Relaxed structures: Zr4CoPd

In Zr4CoPd, every Co atom was replaced by Fe, Ni or Ru. Each began in the structure of Zr4CoPd, and the atoms and the lattice relaxed within its symmetry.

Zr4CoPd (P4/mmm), spin-polarized, relaxed in r2SCAN:
{"group": "P4/mmm", "cell": {"a": 3.268, "c": 10.879}, "sites": [["Co", "1a", 0, 0, 0], ["Pd", "1d", 0.5, 0.5, 0.5], ["Zr", "2g", 0, 0, 0.3401], ["Zr", "2h", 0.5, 0.5, 0.1472]]}

Zr4CoPd (P4/mmm), spin-polarized, relaxed in r2SCAN+rVV10:
{"group": "P4/mmm", "cell": {"a": 3.258, "c": 10.829}, "sites": [["Co", "1a", 0, 0, 0], ["Pd", "1d", 0.5, 0.5, 0.5], ["Zr", "2g", 0, 0, 0.3401], ["Zr", "2h", 0.5, 0.5, 0.1471]]}

Zr4CoPd (P4/mmm), spin-polarized, relaxed in HSE06:
{"group": "P4/mmm", "cell": {"a": 3.266, "c": 10.974}, "sites": [["Co", "1a", 0, 0, 0], ["Pd", "1d", 0.5, 0.5, 0.5], ["Zr", "2g", 0, 0, 0.3405], ["Zr", "2h", 0.5, 0.5, 0.1498]]}

Zr4FePd (P4/mmm), spin-polarized, relaxed in PBEsol:
{"group": "P4/mmm", "cell": {"a": 3.221, "c": 10.652}, "sites": [["Fe", "1a", 0, 0, 0], ["Pd", "1d", 0.5, 0.5, 0.5], ["Zr", "2g", 0, 0, 0.3378], ["Zr", "2h", 0.5, 0.5, 0.1436]]}

Zr4FePd (P4/mmm), spin-polarized, relaxed in r2SCAN+rVV10:
{"group": "P4/mmm", "cell": {"a": 3.283, "c": 10.634}, "sites": [["Fe", "1a", 0, 0, 0], ["Pd", "1d", 0.5, 0.5, 0.5], ["Zr", "2g", 0, 0, 0.3399], ["Zr", "2h", 0.5, 0.5, 0.1457]]}

Zr4NiPd (P4/mmm), relaxed in PBEsol:
{"group": "P4/mmm", "cell": {"a": 3.246, "c": 10.637}, "sites": [["Ni", "1a", 0, 0, 0], ["Pd", "1d", 0.5, 0.5, 0.5], ["Zr", "2g", 0, 0, 0.3389], ["Zr", "2h", 0.5, 0.5, 0.1462]]}

Zr4NiPd (P4/mmm), relaxed in r2SCAN+rVV10:
{"group": "P4/mmm", "cell": {"a": 3.264, "c": 10.738}, "sites": [["Ni", "1a", 0, 0, 0], ["Pd", "1d", 0.5, 0.5, 0.5], ["Zr", "2g", 0, 0, 0.3388], ["Zr", "2h", 0.5, 0.5, 0.1462]]}

Zr4RuPd (P4/mmm), relaxed in r2SCAN+rVV10:
{"group": "P4/mmm", "cell": {"a": 3.288, "c": 10.721}, "sites": [["Pd", "1d", 0.5, 0.5, 0.5], ["Ru", "1a", 0, 0, 0], ["Zr", "2g", 0, 0, 0.341], ["Zr", "2h", 0.5, 0.5, 0.1501]]}

Zr4RuPd (P4/mmm), relaxed in HSE06:
{"group": "P4/mmm", "cell": {"a": 3.278, "c": 10.839}, "sites": [["Pd", "1d", 0.5, 0.5, 0.5], ["Ru", "1a", 0, 0, 0], ["Zr", "2g", 0, 0, 0.3391], ["Zr", "2h", 0.5, 0.5, 0.1492]]}
